Relaxed structures: Ga2AsSb

One point defect at a time was put into Ga2AsSb: Sb-on-Ga antisite (site 4 of 4); As vacancy (site 2 of 2); Sb vacancy (site 1 of 2). The perfect cell has 32 atoms. Its lattice was held, and the atoms relaxed.

Ga2AsSb (P1), relaxed in r2SCAN+D3(BJ):
32
Lattice="6.8763 -6.2343 -0.0145 5.614 2.0813 7.065 -1.2629 -8.3098 7.0726" pbc="T T T"
Ga 3.031 -2.078 1.869
Sb 5.63 -6.232 2.227
Ga 6.338 -8.31 3.63
Ga 6.338 -4.153 3.632
As 1.893 -6.233 4.027
As 8.769 -4.155 4.016
As 1.893 -2.077 4.029
Ga 2.576 -8.31 5.212
Ga 9.453 -6.232 5.201
Ga 2.576 -4.154 5.213
As 4.986 -8.311 5.685
As 4.986 -4.154 5.687
As 4.986 0.002 5.689
Ga 5.523 -10.388 6.937
Ga 5.523 -6.231 6.939
Ga 5.523 -2.075 6.941
Sb 8.09 -10.388 7.46
Sb 1.214 -8.31 7.473
Sb 8.091 -6.232 7.462
Sb 8.091 -2.076 7.464
Ga 8.645 -8.309 8.931
Ga 1.769 -6.231 8.943
Ga 8.645 -4.153 8.932
Sb 4.368 -10.386 9.301
Sb 4.368 -6.23 9.303
Sb 4.368 -2.073 9.304
Ga 5.075 -8.307 10.706
Ga 5.076 -4.151 10.708
As 7.506 -8.308 11.091
Ga 8.19 -10.385 12.275
As 10.599 -10.386 12.749
Ga 11.136 -12.463 14.001

A neutral Sb-on-Ga antisite (site 4 of 4) in Ga2AsSb (P1), 32-atom cell, relaxed in r2SCAN:
32
Lattice="6.907 -6.2636 -0.0072 5.6474 2.0919 7.1153 -1.2626 -8.3506 7.1164" pbc="T T T"
Ga 3.064 -2.083 1.859
Sb 5.651 -6.264 2.232
Ga 6.381 -4.176 3.634
Ga 6.379 -8.327 3.653
As 1.919 -6.315 4.044
As 8.817 -4.126 4.021
As 1.914 -2.08 4.017
Ga 9.512 -6.241 5.14
Ga 2.635 -4.181 5.122
Ga 2.585 -8.314 5.355
As 5.018 -8.361 5.718
As 5.022 -4.18 5.692
As 4.975 0.018 5.74
Ga 5.583 -2.085 6.917
Ga 5.548 -10.442 6.974
Ga 5.525 -6.264 6.964
Sb 8.152 -10.544 7.333
Sb 8.116 -6.147 7.337
Sb 1.215 -8.313 7.583
Sb 8.136 -2.115 7.571
Ga 1.805 -6.22 9.006
Ga 8.686 -4.209 9.002
Sb 8.611 -8.344 9.093
Sb 4.571 -2.094 9.345
Sb 4.416 -10.425 9.363
Sb 4.416 -6.267 9.363
Ga 5.066 -8.346 10.825
Ga 5.129 -4.202 10.793
As 7.366 -8.353 11.618
Ga 8.237 -10.49 12.456
As 10.663 -10.437 12.837
Ga 11.205 -12.516 14.099

A neutral Sb-on-Ga antisite (site 4 of 4) in Ga2AsSb (P1), 32-atom cell, relaxed in PBEsol:
32
Lattice="6.8897 -6.2508 -0.008 5.6305 2.0855 7.0908 -1.2614 -8.335 7.0968" pbc="T T T"
Ga 3.045 -2.079 1.856
Sb 5.632 -6.251 2.225
Ga 6.356 -4.175 3.629
Ga 6.36 -8.299 3.652
As 1.914 -6.288 4.046
As 8.784 -4.137 4.02
As 1.903 -2.072 4.013
Ga 9.5 -6.238 5.135
Ga 2.626 -4.16 5.118
Ga 2.59 -8.293 5.326
As 5.011 -8.346 5.71
As 5.008 -4.173 5.684
As 4.981 0.02 5.724
Ga 5.483 -6.253 6.947
Ga 5.558 -2.082 6.892
Ga 5.507 -10.421 6.963
Sb 8.106 -10.553 7.318
Sb 8.073 -6.115 7.319
Sb 1.208 -8.307 7.544
Sb 8.107 -2.103 7.532
Sb 8.616 -8.332 9.028
Ga 1.792 -6.229 8.989
Ga 8.657 -4.186 8.977
Sb 4.39 -10.415 9.345
Sb 4.397 -6.253 9.343
Sb 4.586 -2.092 9.331
Ga 5.051 -8.334 10.778
Ga 5.116 -4.199 10.774
As 7.39 -8.338 11.489
Ga 8.219 -10.476 12.401
As 10.636 -10.418 12.803
Ga 11.165 -12.491 14.055

A neutral As vacancy (site 2 of 2) in Ga2AsSb (P1), 32-atom cell, relaxed in r2SCAN:
31
Lattice="6.907 -6.2636 -0.0072 5.6474 2.0919 7.1153 -1.2626 -8.3506 7.1164" pbc="T T T"
Ga 3.032 -2.103 1.778
Sb 5.685 -6.273 2.228
Ga 6.427 -8.37 3.651
Ga 6.388 -4.208 3.687
As 1.969 -6.17 3.984
As 8.834 -4.237 4.032
As 1.955 -2.094 4.01
Ga 2.677 -8.422 4.864
Ga 9.415 -6.318 5.332
Ga 2.585 -4.126 5.342
As 5.041 -8.354 5.693
As 5.027 -4.197 5.758
As 4.954 0 5.814
Ga 5.652 -10.414 6.959
Ga 5.618 -6.292 6.999
Ga 5.545 -2.117 7.029
Sb 1.332 -8.388 7.29
Sb 8.185 -2.059 7.299
Sb 8.173 -10.225 7.731
Sb 8.164 -6.459 7.718
Ga 1.738 -6.295 8.912
Ga 8.715 -4.144 8.873
Sb 4.401 -10.517 9.31
Sb 4.385 -6.182 9.347
Sb 4.314 -2.082 9.418
Ga 8.539 -8.352 10.039
Ga 4.587 -8.359 10.695
Ga 5.178 -4.115 10.813
Ga 8.298 -10.317 11.998
As 10.691 -10.416 12.834
Ga 4.358 -6.226 14.107

A neutral As vacancy (site 2 of 2) in Ga2AsSb (P1), 32-atom cell, relaxed in PBEsol:
31
Lattice="6.8897 -6.2508 -0.008 5.6305 2.0855 7.0908 -1.2614 -8.335 7.0968" pbc="T T T"
Ga 3.036 -2.096 1.773
Sb 5.665 -6.263 2.222
Ga 6.4 -8.366 3.633
Ga 6.378 -4.2 3.674
As 1.954 -6.152 3.971
As 8.818 -4.23 4.024
As 1.947 -2.095 3.992
Ga 2.646 -8.405 4.843
Ga 9.399 -6.312 5.31
Ga 2.582 -4.117 5.327
As 5.013 -8.342 5.671
As 5.021 -4.191 5.741
As 4.952 -0.002 5.79
Ga 5.651 -10.395 6.93
Ga 5.615 -6.286 6.973
Ga 5.524 -2.112 7.013
Sb 1.331 -8.367 7.265
Sb 8.164 -2.063 7.273
Sb 8.168 -10.166 7.718
Sb 8.159 -6.493 7.7
Ga 8.683 -4.155 8.837
Ga 1.731 -6.273 8.884
Sb 4.403 -10.496 9.276
Sb 4.374 -6.163 9.31
Sb 11.13 -8.327 9.364
Ga 8.447 -8.341 10.064
Ga 4.641 -8.337 10.663
Ga 5.148 -4.093 10.77
Ga 8.265 -10.296 11.963
As 10.653 -10.399 12.794
Ga 4.343 -6.22 14.066

A neutral Sb vacancy (site 1 of 2) in Ga2AsSb (P1), 32-atom cell, relaxed in r2SCAN:
31
Lattice="6.907 -6.2636 -0.0072 5.6474 2.0919 7.1153 -1.2626 -8.3506 7.1164" pbc="T T T"
Ga 3.026 -2.057 1.927
Sb 5.66 -6.556 2.304
Ga 6.258 -9.008 3.627
Ga 6.374 -4.3 3.615
As 8.809 -4.173 4.039
As 1.847 -6.226 4.061
As 1.825 -2.153 4.052
Ga 9.417 -6.285 5.229
Ga 2.534 -8.353 5.259
Ga 2.593 -4.185 5.258
As 4.969 -8.383 5.721
As 5.022 -4.238 5.715
As 4.974 0.047 5.682
Ga 5.708 -2.083 6.65
Ga 5.516 -10.407 7.047
Ga 5.579 -6.31 7.034
Ga 12.437 -4.157 7.02
Sb 8.155 -10.364 7.545
Sb 1.212 -8.327 7.55
Sb 8.172 -6.323 7.562
Sb 8.141 -2.09 7.593
Ga 1.81 -6.21 8.988
Ga 8.697 -4.222 9.035
Ga 9.06 -8.347 9.053
Sb 4.384 -10.433 9.412
Sb 4.416 -5.972 9.414
Ga 5.132 -8.223 10.72
Ga 5.036 -3.56 10.774
As 7.593 -8.326 11.11
Ga 8.198 -10.401 12.365
As 10.628 -10.384 12.863

A neutral Sb vacancy (site 1 of 2) in Ga2AsSb (P1), 32-atom cell, relaxed in PBEsol:
31
Lattice="6.8897 -6.2508 -0.008 5.6305 2.0855 7.0908 -1.2614 -8.335 7.0968" pbc="T T T"
Ga 3.011 -2.053 1.926
Sb 5.642 -6.547 2.304
Ga 6.218 -9.004 3.589
Ga 6.357 -4.289 3.61
As 1.817 -6.218 4.045
As 8.787 -4.161 4.025
As 1.797 -2.153 4.039
Ga 2.517 -8.341 5.236
Ga 9.385 -6.272 5.211
Ga 2.578 -4.184 5.24
As 4.951 -8.361 5.691
As 5.006 -4.237 5.705
As 4.958 0.047 5.659
Ga 5.662 -2.079 6.671
Ga 5.507 -10.377 7.024
Ga 5.573 -6.305 7.016
Ga 12.394 -4.15 6.994
Sb 8.144 -10.32 7.53
Sb 1.202 -8.313 7.524
Sb 8.165 -6.336 7.552
Sb 8.115 -2.088 7.569
Ga 9.155 -8.334 9.039
Ga 1.796 -6.194 8.953
Ga 8.666 -4.217 9.006
Sb 4.368 -10.414 9.384
Sb 4.399 -5.963 9.389
Ga 5.127 -8.212 10.686
Ga 4.994 -3.55 10.719
As 7.592 -8.312 11.047
Ga 8.167 -10.372 12.327
As 10.599 -10.362 12.822

A neutral Sb vacancy (site 1 of 2) in Ga2AsSb (P1), 32-atom cell, relaxed in r2SCAN+D3(BJ):
31
Lattice="6.8763 -6.2343 -0.0145 5.614 2.0813 7.065 -1.2629 -8.3098 7.0726" pbc="T T T"
Ga 3.009 -2.047 1.916
Sb 5.633 -6.53 2.283
Ga 6.215 -8.983 3.577
Ga 6.342 -4.282 3.589
As 1.826 -6.196 4.032
As 8.765 -4.153 4.008
As 1.803 -2.146 4.024
Ga 2.516 -8.313 5.22
Ga 9.365 -6.258 5.186
Ga 2.575 -4.168 5.224
As 4.944 0.047 5.64
As 4.941 -8.343 5.668
As 4.994 -4.219 5.679
Ga 5.661 -2.072 6.622
Ga 5.489 -10.351 6.999
Ga 5.551 -6.287 6.981
Sb 8.117 -10.305 7.496
Sb 1.198 -8.286 7.499
Sb 8.133 -6.302 7.511
Sb 8.094 -2.08 7.54
Ga 1.792 -6.179 8.931
Ga 9.057 -8.307 8.995
Ga 8.647 -4.203 8.971
Sb 4.388 -5.939 9.35
Sb 4.355 -10.383 9.35
Ga 5.104 -8.181 10.647
Ga 4.995 -3.533 10.689
As 7.557 -8.286 11.024
Ga 8.146 -10.348 12.281
As 10.569 -10.33 12.768
Ga 11.107 -12.444 14.031
